Relaxed structures: Sb2STe2

Biaxial strain was applied to Sb2STe2 in the (0001) plane. Positive strain is tensile. Indices refer to the conventional cell of the ordered crystal (P3m1). The atoms and the rest of the lattice relaxed, so that the only stress is the imposed one.

Sb2STe2 (P3m1), -1.2% biaxial strain in the (0001) plane, relaxed in PBE+D3(BJ) (VASP):
{"group": "P3m1", "cell": {"a": 4.092, "c": 29.109}, "sites": [["S", "1a", 0, 0, 0.2269], ["S", "1b", "1/3", "2/3", 0.3295], ["S", "1b", "1/3", "2/3", 0.5381], ["Sb", "1a", 0, 0, 0.3886], ["Sb", "1a", 0, 0, 0.5833], ["Sb", "1b", "1/3", "2/3", 0.7238], ["Sb", "1b", "1/3", "2/3", 0.94], ["Sb", "1c", "2/3", "1/3", 0.0807], ["Sb", "1c", "2/3", "1/3", 0.2734], ["Te", "1a", 0, 0, 0.0088], ["Te", "1a", 0, 0, 0.7857], ["Te", "1b", "1/3", "2/3", 0.1416], ["Te", "1c", "2/3", "1/3", 0.4496], ["Te", "1c", "2/3", "1/3", 0.6523], ["Te", "1c", "2/3", "1/3", 0.8778]]}

Sb2STe2 (P3m1), -2.4% biaxial strain in the (0001) plane, relaxed in PBE+D3(BJ) (VASP):
{"group": "P3m1", "cell": {"a": 4.043, "c": 29.48}, "sites": [["S", "1a", 0, 0, 0.2268], ["S", "1b", "1/3", "2/3", 0.3297], ["S", "1b", "1/3", "2/3", 0.5381], ["Sb", "1a", 0, 0, 0.3888], ["Sb", "1a", 0, 0, 0.5837], ["Sb", "1b", "1/3", "2/3", 0.7239], ["Sb", "1b", "1/3", "2/3", 0.9398], ["Sb", "1c", "2/3", "1/3", 0.0801], ["Sb", "1c", "2/3", "1/3", 0.2736], ["Te", "1a", 0, 0, 0.0087], ["Te", "1a", 0, 0, 0.7857], ["Te", "1b", "1/3", "2/3", 0.141], ["Te", "1c", "2/3", "1/3", 0.4498], ["Te", "1c", "2/3", "1/3", 0.6525], ["Te", "1c", "2/3", "1/3", 0.8777]]}

Sb2STe2 (P3m1), -3.6% biaxial strain in the (0001) plane, relaxed in PBE+D3(BJ) (VASP):
{"group": "P3m1", "cell": {"a": 3.993, "c": 29.844}, "sites": [["S", "1a", 0, 0, 0.2267], ["S", "1b", "1/3", "2/3", 0.3299], ["S", "1b", "1/3", "2/3", 0.5381], ["Sb", "1a", 0, 0, 0.3891], ["Sb", "1a", 0, 0, 0.5841], ["Sb", "1b", "1/3", "2/3", 0.724], ["Sb", "1b", "1/3", "2/3", 0.9397], ["Sb", "1c", "2/3", "1/3", 0.0797], ["Sb", "1c", "2/3", "1/3", 0.2737], ["Te", "1a", 0, 0, 0.0084], ["Te", "1a", 0, 0, 0.7858], ["Te", "1b", "1/3", "2/3", 0.1406], ["Te", "1c", "2/3", "1/3", 0.4501], ["Te", "1c", "2/3", "1/3", 0.6526], ["Te", "1c", "2/3", "1/3", 0.8776]]}

Sb2STe2 (P3m1), -3.6% biaxial strain in the (0001) plane, other dimensions held, relaxed in PBE+D3(BJ) (VASP):
{"group": "P3m1", "cell": {"a": 3.993, "c": 28.734}, "sites": [["S", "1a", 0, 0, 0.2247], ["S", "1b", "1/3", "2/3", 0.3294], ["S", "1b", "1/3", "2/3", 0.5342], ["Sb", "1a", 0, 0, 0.3898], ["Sb", "1a", 0, 0, 0.5817], ["Sb", "1b", "1/3", "2/3", 0.7242], ["Sb", "1b", "1/3", "2/3", 0.9396], ["Sb", "1c", "2/3", "1/3", 0.0823], ["Sb", "1c", "2/3", "1/3", 0.2731], ["Te", "1a", 0, 0, 0.0094], ["Te", "1a", 0, 0, 0.7877], ["Te", "1b", "1/3", "2/3", 0.1449], ["Te", "1c", "2/3", "1/3", 0.4523], ["Te", "1c", "2/3", "1/3", 0.6512], ["Te", "1c", "2/3", "1/3", 0.8755]]}
